Relaxed structures: La6YSe8

One point defect at a time was put into La6YSe8: Se vacancy (6-fold site); La vacancy; Y-on-La antisite. The perfect cell has 30 atoms. Its lattice was held, and the atoms relaxed.

La6YSe8 (I4/mmm), relaxed in r2SCAN (VASP):
{"group": "I4/mmm", "cell": {"a": 8.58, "c": 12.134}, "sites": [["La", "4c", 0, 0.5, 0], ["La", "8f", 0.25, 0.25, 0.25], ["Se", "4d", 0, 0.5, 0.25], ["Se", "4e", 0, 0, 0.2406], ["Se", "8h", 0.2404, 0.2404, 0], ["Y", "2a", 0, 0, 0]]}

La6YSe8 (I4/mmm), relaxed in PBEsol (VASP):
{"group": "I4/mmm", "cell": {"a": 8.463, "c": 11.969}, "sites": [["La", "4c", 0, 0.5, 0], ["La", "8f", 0.25, 0.25, 0.25], ["Se", "4d", 0, 0.5, 0.25], ["Se", "4e", 0, 0, 0.2421], ["Se", "8h", 0.2419, 0.2419, 0], ["Y", "2a", 0, 0, 0]]}

A neutral Se vacancy (6-fold site) in La6YSe8 (I4/mmm), 30-atom cell, relaxed in r2SCAN (VASP):
{"group": "P-4m2", "cell": {"a": 8.58, "c": 12.134}, "sites": [["La", "2e", 0, 0, 0.2473], ["La", "2f", 0.5, 0.5, 0.2518], ["La", "4h", 0.2473, 0.2473, 0], ["La", "4i", 0.2519, 0.2519, 0.5], ["Se", "1a", 0, 0, 0], ["Se", "1c", 0.5, 0.5, 0.5], ["Se", "1d", 0, 0, 0.5], ["Se", "2g", 0, 0.5, 0.0088], ["Se", "2g", 0, 0.5, 0.4896], ["Se", "8l", 0.2404, 0.26, 0.2498], ["Y", "2g", 0, 0.5, 0.2478]]}

A neutral Se vacancy (6-fold site) in La6YSe8 (I4/mmm), 30-atom cell, relaxed in PBEsol (VASP):
{"group": "P-4m2", "cell": {"a": 8.463, "c": 11.969}, "sites": [["La", "2e", 0, 0, 0.2478], ["La", "2f", 0.5, 0.5, 0.2517], ["La", "4h", 0.2473, 0.2473, 0], ["La", "4i", 0.2515, 0.2515, 0.5], ["Se", "1a", 0, 0, 0], ["Se", "1c", 0.5, 0.5, 0.5], ["Se", "1d", 0, 0, 0.5], ["Se", "2g", 0, 0.5, 0.0071], ["Se", "2g", 0, 0.5, 0.4909], ["Se", "8l", 0.2421, 0.2586, 0.2497], ["Y", "2g", 0, 0.5, 0.2477]]}

A neutral La vacancy in La6YSe8 (I4/mmm), 30-atom cell, relaxed in r2SCAN (VASP):
{"group": "Pmmm", "cell": {"a": 8.58, "b": 8.58, "c": 12.134}, "sites": [["La", "8A", 0.2499, 0.252, 0.2468], ["La", "1b", 0.5, 0, 0], ["La", "1d", 0.5, 0, 0.5], ["La", "1g", 0, 0.5, 0.5], ["Se", "2q", 0, 0, 0.2414], ["Se", "2r", 0, 0.5, 0.2478], ["Se", "2s", 0.5, 0, 0.2489], ["Se", "2t", 0.5, 0.5, 0.259], ["Se", "4y", 0.2382, 0.2363, 0], ["Se", "4z", 0.2588, 0.2605, 0.5], ["Y", "1a", 0, 0, 0], ["Y", "1h", 0.5, 0.5, 0.5]]}

A neutral La vacancy in La6YSe8 (I4/mmm), 30-atom cell, relaxed in PBEsol (VASP):
{"group": "Pmmm", "cell": {"a": 8.463, "b": 8.463, "c": 11.969}, "sites": [["La", "8A", 0.2498, 0.2519, 0.2472], ["La", "1b", 0.5, 0, 0], ["La", "1d", 0.5, 0, 0.5], ["La", "1g", 0, 0.5, 0.5], ["Se", "2q", 0, 0, 0.2426], ["Se", "2r", 0, 0.5, 0.2462], ["Se", "2s", 0.5, 0, 0.2489], ["Se", "2t", 0.5, 0.5, 0.2577], ["Se", "4y", 0.2381, 0.2387, 0], ["Se", "4z", 0.2574, 0.2589, 0.5], ["Y", "1a", 0, 0, 0], ["Y", "1h", 0.5, 0.5, 0.5]]}

A neutral Y-on-La antisite in La6YSe8 (I4/mmm), 30-atom cell, relaxed in r2SCAN (VASP):
{"group": "Pmmm", "cell": {"a": 8.58, "b": 8.58, "c": 12.134}, "sites": [["La", "8A", 0.2502, 0.2501, 0.2496], ["La", "1b", 0.5, 0, 0], ["La", "1d", 0.5, 0, 0.5], ["La", "1g", 0, 0.5, 0.5], ["Se", "2q", 0, 0, 0.2402], ["Se", "2r", 0, 0.5, 0.2429], ["Se", "2s", 0.5, 0, 0.2498], ["Se", "2t", 0.5, 0.5, 0.2593], ["Se", "4y", 0.2348, 0.2477, 0], ["Se", "4z", 0.2592, 0.2597, 0.5], ["Y", "1a", 0, 0, 0], ["Y", "1e", 0, 0.5, 0], ["Y", "1h", 0.5, 0.5, 0.5]]}

A neutral Y-on-La antisite in La6YSe8 (I4/mmm), 30-atom cell, relaxed in PBEsol (VASP):
{"group": "Pmmm", "cell": {"a": 8.463, "b": 8.463, "c": 11.969}, "sites": [["La", "8A", 0.2501, 0.2503, 0.2496], ["La", "1b", 0.5, 0, 0], ["La", "1d", 0.5, 0, 0.5], ["La", "1g", 0, 0.5, 0.5], ["Se", "2q", 0, 0, 0.2417], ["Se", "2r", 0, 0.5, 0.2434], ["Se", "2s", 0.5, 0, 0.2498], ["Se", "2t", 0.5, 0.5, 0.2577], ["Se", "4y", 0.2369, 0.2489, 0], ["Se", "4z", 0.2577, 0.258, 0.5], ["Y", "1a", 0, 0, 0], ["Y", "1e", 0, 0.5, 0], ["Y", "1h", 0.5, 0.5, 0.5]]}
